Relaxed structures: In3Ga2As2Sb3

In In3Ga2As2Sb3, every Sb atom was replaced by P or Bi. Each began in the structure of In3Ga2As2Sb3, and the atoms and the lattice relaxed within its symmetry.

In3Ga2As2Sb3 (R3m), relaxed in r2SCAN:
{"group": "R3m", "cell": {"a": 4.391, "c": 53.856}, "sites": [["As", "3a", 0, 0, 0.3491], ["As", "3a", 0, 0, 0.5521], ["Ga", "3a", 0, 0, 0.5978], ["Ga", "3a", 0, 0, 0.8008], ["In", "3a", 0, 0, 0.203], ["In", "3a", 0, 0, 0.3981], ["In", "3a", 0, 0, 0], ["Sb", "3a", 0, 0, 0.1502], ["Sb", "3a", 0, 0, 0.7517], ["Sb", "3a", 0, 0, 0.9472]]}

In3Ga2As2Sb3 (R3m), relaxed in PBEsol:
{"group": "R3m", "cell": {"a": 4.373, "c": 53.62}, "sites": [["As", "3a", 0, 0, 0.4479], ["As", "3a", 0, 0, 0.651], ["Ga", "3a", 0, 0, 0.1991], ["Ga", "3a", 0, 0, 0.4021], ["In", "3a", 0, 0, 0.0001], ["In", "3a", 0, 0, 0.602], ["In", "3a", 0, 0, 0.797], ["Sb", "3a", 0, 0, 0.0528], ["Sb", "3a", 0, 0, 0.2483], ["Sb", "3a", 0, 0, 0.8498]]}

In3Ga2As2P3 (R3m), relaxed in r2SCAN:
{"group": "R3m", "cell": {"a": 4.102, "c": 50.583}, "sites": [["As", "3a", 0, 0, 0.351], ["As", "3a", 0, 0, 0.5515], ["Ga", "3a", 0, 0, 0.5998], ["Ga", "3a", 0, 0, 0.8004], ["In", "3a", 0, 0, 0.1982], ["In", "3a", 0, 0, 0.4028], ["In", "3a", 0, 0, 0.9976], ["P", "3a", 0, 0, 0.1477], ["P", "3a", 0, 0, 0.7538], ["P", "3a", 0, 0, 0.947]]}

In3Ga2As2P3 (R3m), relaxed in PBEsol:
{"group": "R3m", "cell": {"a": 4.088, "c": 50.399}, "sites": [["As", "3a", 0, 0, 0.4485], ["As", "3a", 0, 0, 0.649], ["Ga", "3a", 0, 0, 0.1995], ["Ga", "3a", 0, 0, 0.4001], ["In", "3a", 0, 0, 0.0025], ["In", "3a", 0, 0, 0.5971], ["In", "3a", 0, 0, 0.8019], ["P", "3a", 0, 0, 0.053], ["P", "3a", 0, 0, 0.2462], ["P", "3a", 0, 0, 0.8523]]}

In3Ga2As2Bi3 (R3m), relaxed in PBEsol:
{"group": "R3m", "cell": {"a": 4.459, "c": 54.76}, "sites": [["As", "3a", 0, 0, 0.4477], ["As", "3a", 0, 0, 0.6518], ["Bi", "3a", 0, 0, 0.0528], ["Bi", "3a", 0, 0, 0.2486], ["Bi", "3a", 0, 0, 0.8488], ["Ga", "3a", 0, 0, 0.1988], ["Ga", "3a", 0, 0, 0.4027], ["In", "3a", 0, 0, 0.6038], ["In", "3a", 0, 0, 0.7954], ["In", "3a", 0, 0, 0.9997]]}

In3Ga2As2Bi3 (R3m), held on the lattice of In3Ga2As2Sb3, relaxed in r2SCAN:
{"group": "R3m", "cell": {"a": 4.391, "c": 53.858}, "sites": [["As", "3a", 0, 0, 0.4478], ["As", "3a", 0, 0, 0.6519], ["Bi", "3a", 0, 0, 0.0529], ["Bi", "3a", 0, 0, 0.2484], ["Bi", "3a", 0, 0, 0.8488], ["Ga", "3a", 0, 0, 0.1987], ["Ga", "3a", 0, 0, 0.4027], ["In", "3a", 0, 0, 0.6037], ["In", "3a", 0, 0, 0.7954], ["In", "3a", 0, 0, 0.9998]]}

In3Ga2As2Bi3 (R3m), held on the lattice of In3Ga2As2Sb3, relaxed in PBEsol:
{"group": "R3m", "cell": {"a": 4.373, "c": 53.62}, "sites": [["As", "3a", 0, 0, 0.4478], ["As", "3a", 0, 0, 0.652], ["Bi", "3a", 0, 0, 0.0528], ["Bi", "3a", 0, 0, 0.2484], ["Bi", "3a", 0, 0, 0.8487], ["Ga", "3a", 0, 0, 0.1986], ["Ga", "3a", 0, 0, 0.4026], ["In", "3a", 0, 0, 0.6038], ["In", "3a", 0, 0, 0.7954], ["In", "3a", 0, 0, 0.9997]]}
